Crystal record: Lu3GaSiGe3O14 (C2/m)

Lu3GaSiGe3O14 was modelled from In2Si2O7 (Fd-3m) by replacing 75% of the Si by Ge in an ordered pattern, then replacing In by Lu, then replacing 25% of the Lu by Ga in an ordered pattern.

How was it computed?
The geometry is from r2SCAN (500 eV cutoff) under symmetry constraints. Single-point runs followed with the hybrid HSE06. Values from PBEsol follow a separate relaxation.

Computing times, on virtual CPUs of a shared AMD EPYC server
Method | k-points | One run
r2SCAN | 4×4×4 | 70 s on 1 CPU
PBEsol | 4×4×4 | 49 s on 1 CPU
HSE06 | 2×2×2 | 84 s on 1 CPU
PBEsol0 | 2×2×2 | 90 s on 1 CPU
One run is the wall time to compute the 22-atom cell from scratch, at fixed geometry with those k-points, plus any analysis of its bands, orbitals and charges, which differs between methods.

A machine-learned potential finds that this structure, once disturbed, distorts and gains at least 19 meV per atom.

What does the calculation predict?
Property | r2SCAN | HSE06 | PBEsol
Band gap (eV) | 2.76 | 3.91 | 2.07
Formation energy (eV/atom) | −2.709 | n/a | −2.567
Volume per atom (Å³) | 10.21 | n/a | 10.23
Bulk modulus (GPa) | n/a | n/a | 223
Harmonic-mean electron mass (m_e) | 0.395 | n/a | 0.357

In r2SCAN the gap is indirect; the valence edge is mainly O p; the conduction edge is mainly Ga s and Lu d.

What is known of its stability?
At 0 K, r2SCAN finds it unstable, with imaginary vibration at the zone centre (down to 161i cm⁻¹).

Where are the atoms?
Monoclinic, C2/m (No. 12), with a = 11.701 Å, b = 6.912 Å, c = 6.755 Å, β = 124.7°
O 4i (0.1141, 0, 0.393), 8j (0.1261, 0.293, 0.086), 8j (0.3770, 0.188, 0.328), 4i (0.8334, 0, 0.098), 4i (0.5745, 0, 0.330)
Ge 2b (0, 1/2, 0), 4e (1/4, 1/4, 0)
Si 2d (0, 1/2, 1/2)
Ga 2c (0, 0, 1/2)
Lu 4f (1/4, 1/4, 1/2), 2a (0, 0, 0)